Computed properties of W4SeTe7 (Cm)

The starting structure is that of WTe2 (P6_3/mmc), with 1/8 of the Te replaced by Se in one ordered arrangement.

rVV10: plane-wave DFT, gave the structure

Computing times, on virtual CPUs of a shared Intel Xeon (Granite Rapids) server
Method | k-points | One run
rVV10 | 7×4×7 | 2.2 min on 6 CPUs
r2SCAN+rVV10 | 7×4×7 | 5 min on 2 CPUs
One run is the wall time to compute the 12-atom cell from scratch, at fixed geometry with those k-points, plus any analysis of its bands, orbitals and charges, which differs between methods.

The geometry comes from the rVV10 functional, which tends to make lattice constants too large, by up to about 3%.

The crystal is monoclinic (Cm). Its primitive cell in extended XYZ format, in Å:
12
Lattice="0 3.5652 0 -1.254 0 6.0446 14.5039 -1.7826 -0.1359" pbc="T T T"
Se 8.542 1.783 2.834
Te 1.265 0 2.364
Te 12.538 0 0.5
Te 7.723 0 5.809
Te 4.886 0 3.107
Te 0.648 1.783 5.387
Te 11.979 1.783 3.553
Te 5.5 1.783 0.097
W 9.936 0 4.121
W 2.661 0 4.749
W 10.542 1.783 1.195
W 3.278 1.783 1.737

Formation energy (eV/atom): rVV10 gives −0.024